Relaxed structures: W2Mo3

A uniaxial stress strained W2Mo3 along [100]. Positive strain is tensile. Indices refer to the conventional cell of the ordered crystal (C2/m). On the cubic axes of the simpler crystal in which Mo and W aren't told apart, [100] is of the type <310>. The atoms and the rest of the lattice relaxed, so that the only stress is the imposed one.

W2Mo3 (C2/m), relaxed in r2SCAN (VASP):
{"group": "C2/m", "cell": {"a": 9.999, "b": 3.16, "c": 7.071, "beta": 134.99}, "sites": [["Mo", "2b", 0, 0.5, 0], ["Mo", "4i", 0.0997, 0, 0.8001], ["W", "4i", 0.1996, 0.5, 0.5998]]}

W2Mo3 (C2/m), -1.5% uniaxial strain along [100], relaxed in r2SCAN (VASP):
{"group": "C2/m", "cell": {"a": 9.852, "b": 3.172, "c": 7.025, "beta": 134.34}, "sites": [["Mo", "2b", 0, 0.5, 0], ["Mo", "4i", 0.2004, 0.5, 0.6006], ["W", "4i", 0.0998, 0, 0.7993]]}

W2Mo3 (C2/m), -1.5% uniaxial strain along [100], relaxed in PBEsol (GPAW):
{"group": "C2/m", "cell": {"a": 9.782, "b": 3.148, "c": 6.976, "beta": 134.35}, "sites": [["Mo", "2b", 0, 0.5, 0], ["Mo", "4i", 0.2003, 0.5, 0.6003], ["W", "4i", 0.0998, 0, 0.7994]]}

W2Mo3 (C2/m), -0.75% uniaxial strain along [100], relaxed in r2SCAN (VASP):
{"group": "C2/m", "cell": {"a": 9.927, "b": 3.166, "c": 7.049, "beta": 134.68}, "sites": [["Mo", "2b", 0, 0.5, 0], ["Mo", "4i", 0.2004, 0.5, 0.6006], ["W", "4i", 0.0998, 0, 0.7993]]}

W2Mo3 (C2/m), -0.75% uniaxial strain along [100], relaxed in PBEsol (GPAW):
{"group": "C2/m", "cell": {"a": 9.857, "b": 3.142, "c": 6.999, "beta": 134.68}, "sites": [["Mo", "2b", 0, 0.5, 0], ["Mo", "4i", 0.2003, 0.5, 0.6004], ["W", "4i", 0.0997, 0, 0.7994]]}

W2Mo3 (C2/m), +0.75% uniaxial strain along [100], relaxed in r2SCAN (VASP):
{"group": "C2/m", "cell": {"a": 9.975, "b": 3.155, "c": 7.083, "beta": 134.65}, "sites": [["Mo", "2b", 0, 0.5, 0], ["Mo", "4i", 0.0997, 0, 0.8001], ["W", "4i", 0.1996, 0.5, 0.5998]]}

W2Mo3 (C2/m), +0.75% uniaxial strain along [100], relaxed in PBEsol (GPAW):
{"group": "C2/m", "cell": {"a": 9.907, "b": 3.13, "c": 7.036, "beta": 134.68}, "sites": [["Mo", "2b", 0, 0.5, 0], ["Mo", "4i", 0.0998, 0, 0.8], ["W", "4i", 0.1997, 0.5, 0.6]]}

W2Mo3 (C2/m), +1.5% uniaxial strain along [100], relaxed in r2SCAN (VASP):
{"group": "C2/m", "cell": {"a": 9.951, "b": 3.15, "c": 7.096, "beta": 134.33}, "sites": [["Mo", "2b", 0, 0.5, 0], ["Mo", "4i", 0.0996, 0, 0.8], ["W", "4i", 0.1996, 0.5, 0.5999]]}

W2Mo3 (C2/m), +1.5% uniaxial strain along [100], relaxed in PBEsol (GPAW):
{"group": "C2/m", "cell": {"a": 9.884, "b": 3.125, "c": 7.05, "beta": 134.37}, "sites": [["Mo", "2b", 0, 0.5, 0], ["Mo", "4i", 0.0997, 0, 0.8], ["W", "4i", 0.1997, 0.5, 0.6001]]}

W2Mo3 (C2/m), +1.5% uniaxial strain along [100], other dimensions held, relaxed in r2SCAN (VASP):
{"group": "C2/m", "cell": {"a": 10.0, "b": 3.16, "c": 7.125, "beta": 134.56}, "sites": [["Mo", "2b", 0, 0.5, 0], ["Mo", "4i", 0.0996, 0, 0.7999], ["W", "4i", 0.1996, 0.5, 0.5998]]}

W2Mo3 (C2/m), +1.5% uniaxial strain along [100], other dimensions held, relaxed in PBEsol (GPAW):
{"group": "C2/m", "cell": {"a": 9.93, "b": 3.136, "c": 7.075, "beta": 134.57}, "sites": [["Mo", "2b", 0, 0.5, 0], ["Mo", "4i", 0.2002, 0.5, 0.7999], ["W", "4i", 0.0997, 0, 0.4]]}
